Relaxed structures: Mg2TiAu3

Films of Mg2TiAu3 with (101) faces were cut to different thicknesses. Each has the bulk's composition, and bare surfaces. Indices refer to the conventional cell of the ordered crystal (P4/mmm). On the cubic axes of the simpler crystal in which Mg and Ti aren't told apart, (101) is of the type {310}. The in-plane lattice was held at the bulk's, and all atoms relaxed.

The (101) surface of Mg2TiAu3 (P4/mmm), 6.0 Å film, spin-polarized, relaxed in r2SCAN:
12
Lattice="10.9012 0 0 0 3.1582 0 0 0 18.0599" pbc="T T F"
Mg 6.383 0 6.339
Au 1.327 1.579 6.92
Au 4.296 1.579 7.307
Ti 10.191 0 7.873
Au 7.919 1.579 7.971
Mg 2.461 0 8.825
Mg 5.625 0 9.235
Au 0.167 1.579 10.089
Ti 8.796 0 10.187
Au 3.79 1.579 10.753
Au 6.759 1.579 11.14
Mg 1.703 0 11.721

The (101) surface of Mg2TiAu3 (P4/mmm), 6.0 Å film, spin-polarized, relaxed in PBEsol:
12
Lattice="10.8443 0 0 0 3.1425 0 0 0 18.0599" pbc="T T F"
Mg 6.345 0 6.338
Au 1.306 1.571 6.96
Au 4.235 1.571 7.298
Ti 10.146 0 7.892
Au 7.898 1.571 7.972
Mg 2.446 0 8.854
Mg 5.598 0 9.206
Au 0.146 1.571 10.088
Ti 8.742 0 10.168
Au 3.809 1.571 10.762
Au 6.737 1.571 11.1
Mg 1.699 0 11.722

The (101) surface of Mg2TiAu3 (P4/mmm), 9.1 Å film, spin-polarized, relaxed in PBEsol:
18
Lattice="10.8443 0 0 0 3.1425 0 0 0 21.0777" pbc="T T F"
Mg 6.557 0 6.53
Au 0.85 1.571 6.741
Au 4.353 1.571 7.228
Ti 9.948 0 8.061
Au 7.797 1.571 8.428
Mg 2.356 0 8.467
Mg 5.452 0 9.262
Au 0.414 1.571 9.916
Ti 8.977 0 10.539
Au 3.555 1.571 10.539
Au 6.696 1.571 11.162
Mg 1.658 0 11.816
Mg 4.754 0 12.611
Au 10.158 1.571 12.65
Ti 8.007 0 13.017
Au 2.758 1.571 13.85
Au 6.26 1.571 14.337
Mg 0.553 0 14.548

The (101) surface of Mg2TiAu3 (P4/mmm), 12.1 Å film, spin-polarized, relaxed in r2SCAN:
24
Lattice="10.9012 0 0 0 3.1582 0 0 0 24.0954" pbc="T T F"
Au 0.836 1.579 6.42
Mg 6.573 0 6.538
Au 4.568 1.579 7.524
Ti 10.006 0 7.783
Mg 2.358 0 8.202
Au 7.836 1.579 8.382
Mg 5.71 0 9.551
Au 0.432 1.579 9.693
Au 3.437 1.579 10.345
Ti 9.079 0 10.407
Au 7.029 1.579 11.56
Mg 1.521 0 11.714
Mg 4.688 0 12.381
Au 10.082 1.579 12.536
Ti 8.031 0 13.688
Au 2.772 1.579 13.751
Au 5.777 1.579 14.403
Mg 0.5 0 14.544
Au 9.275 1.579 15.714
Mg 3.852 0 15.893
Ti 7.105 0 16.313
Au 1.641 1.579 16.571
Mg 10.537 0 17.557
Au 5.373 1.579 17.675

The (101) surface of Mg2TiAu3 (P4/mmm), 12.1 Å film, spin-polarized, relaxed in PBEsol:
24
Lattice="10.8443 0 0 0 3.1425 0 0 0 24.0954" pbc="T T F"
Au 0.764 1.571 6.461
Mg 6.574 0 6.565
Au 4.559 1.571 7.54
Ti 9.943 0 7.839
Mg 2.343 0 8.181
Au 7.803 1.571 8.445
Mg 5.669 0 9.566
Au 0.425 1.571 9.699
Au 3.397 1.571 10.332
Ti 9.049 0 10.426
Au 7.018 1.571 11.56
Mg 1.512 0 11.726
Mg 4.665 0 12.369
Au 10.003 1.571 12.535
Ti 7.972 0 13.67
Au 2.78 1.571 13.763
Au 5.752 1.571 14.396
Mg 0.508 0 14.529
Au 9.218 1.571 15.65
Mg 3.834 0 15.914
Ti 7.078 0 16.257
Au 1.618 1.571 16.556
Mg 10.448 0 17.53
Au 5.413 1.571 17.634
